Relaxed structures: Mg2ZnO3

The amount of N in Mg2ZnO3 was varied, by putting it in place of one O atom (next to 1 Mg and 4 Zn) in cells of 48 and 12 atoms. In each cell the atoms and the lattice relaxed.

N substituting for O (next to 1 Mg and 4 Zn) in Mg2ZnO3 (P-3m1), 4.17% N, spin-polarized, relaxed in r2SCAN:
{"group": "P3m1", "cell": {"a": 6.927, "c": 12.845}, "sites": [["Mg", "1a", 0, 0, 0.2593], ["Mg", "1a", 0, 0, 0.5824], ["Mg", "1b", "1/3", "2/3", 0.4181], ["Mg", "1b", "1/3", "2/3", 0.7482], ["Mg", "3d", 0.001, 0.5005, 0.5822], ["Mg", "3d", 0.3346, 0.1673, 0.4195], ["Mg", "3d", 0.3349, 0.1674, 0.7469], ["Mg", "3d", 0.5002, 0.0003, 0.252], ["N", "1a", 0, 0, 0.0788], ["O", "1a", 0, 0, 0.4197], ["O", "1a", 0, 0, 0.7462], ["O", "1b", "1/3", "2/3", 0.2539], ["O", "1b", "1/3", "2/3", 0.582], ["O", "1b", "1/3", "2/3", 0.9143], ["O", "3d", 0.0002, 0.5001, 0.4182], ["O", "3d", 0.0008, 0.5004, 0.7451], ["O", "3d", 0.3319, 0.166, 0.2564], ["O", "3d", 0.3332, 0.1666, 0.9099], ["O", "3d", 0.3334, 0.1667, 0.5825], ["O", "3d", 0.5015, 0.003, 0.0861], ["Zn", "1a", 0, 0, 0.9108], ["Zn", "1b", "1/3", "2/3", 0.0849], ["Zn", "3d", 0.3274, 0.1637, 0.0857], ["Zn", "3d", 0.5002, 0.0005, 0.9159]]}

N substituting for O (next to 1 Mg and 4 Zn) in Mg2ZnO3 (P-3m1), 4.17% N, spin-polarized, relaxed in PBEsol:
{"group": "P3m1", "cell": {"a": 6.939, "c": 12.835}, "sites": [["Mg", "1a", 0, 0, 0.2563], ["Mg", "1a", 0, 0, 0.5825], ["Mg", "1b", "1/3", "2/3", 0.4179], ["Mg", "1b", "1/3", "2/3", 0.7489], ["Mg", "3d", 0.001, 0.5005, 0.5824], ["Mg", "3d", 0.3341, 0.167, 0.4191], ["Mg", "3d", 0.335, 0.1675, 0.7478], ["Mg", "3d", 0.5002, 0.0004, 0.2513], ["N", "1a", 0, 0, 0.0761], ["O", "1a", 0, 0, 0.4189], ["O", "1a", 0, 0, 0.7488], ["O", "1b", "1/3", "2/3", 0.2534], ["O", "1b", "1/3", "2/3", 0.5821], ["O", "1b", "1/3", "2/3", 0.915], ["O", "3d", 0, 0.5, 0.418], ["O", "3d", 0.001, 0.5005, 0.7455], ["O", "3d", 0.3325, 0.1662, 0.2558], ["O", "3d", 0.3327, 0.1664, 0.5829], ["O", "3d", 0.3349, 0.1675, 0.9101], ["O", "3d", 0.5016, 0.0031, 0.0855], ["Zn", "1a", 0, 0, 0.9138], ["Zn", "1b", "1/3", "2/3", 0.0847], ["Zn", "3d", 0.3257, 0.1628, 0.0857], ["Zn", "3d", 0.5003, 0.0005, 0.9164]]}

N substituting for O (next to 1 Mg and 4 Zn) in Mg2ZnO3 (P-3m1), 16.7% N, spin-polarized, relaxed in r2SCAN:
12
Lattice="3.4481 0 0 -1.724 2.9861 0 0 0 12.9996" pbc="T T T"
N 1.724 0.995 1.025
Zn 0 1.991 1.116
Mg 1.724 0.995 3.349
O 0 1.991 3.373
O 1.724 0.995 5.468
Mg 0 1.991 5.478
Mg 1.724 0.995 7.579
O 0 1.991 7.578
O 1.724 0.995 9.68
Mg 0 1.991 9.702
O 0 1.991 11.764
Zn 1.724 0.995 11.886

N substituting for O (next to 1 Mg and 4 Zn) in Mg2ZnO3 (P-3m1), 16.7% N, spin-polarized, relaxed in PBEsol:
12
Lattice="3.4508 0 0 -1.7254 2.9885 0 0 0 12.988" pbc="T T T"
N 1.725 0.996 1.014
Zn 0 1.992 1.113
Mg 1.725 0.996 3.32
O 0 1.992 3.36
O 1.725 0.996 5.459
Mg 0 1.992 5.464
Mg 1.725 0.996 7.572
O 0 1.992 7.576
O 1.725 0.996 9.684
Mg 0 1.992 9.706
O 0 1.992 11.762
Zn 1.725 0.996 11.897
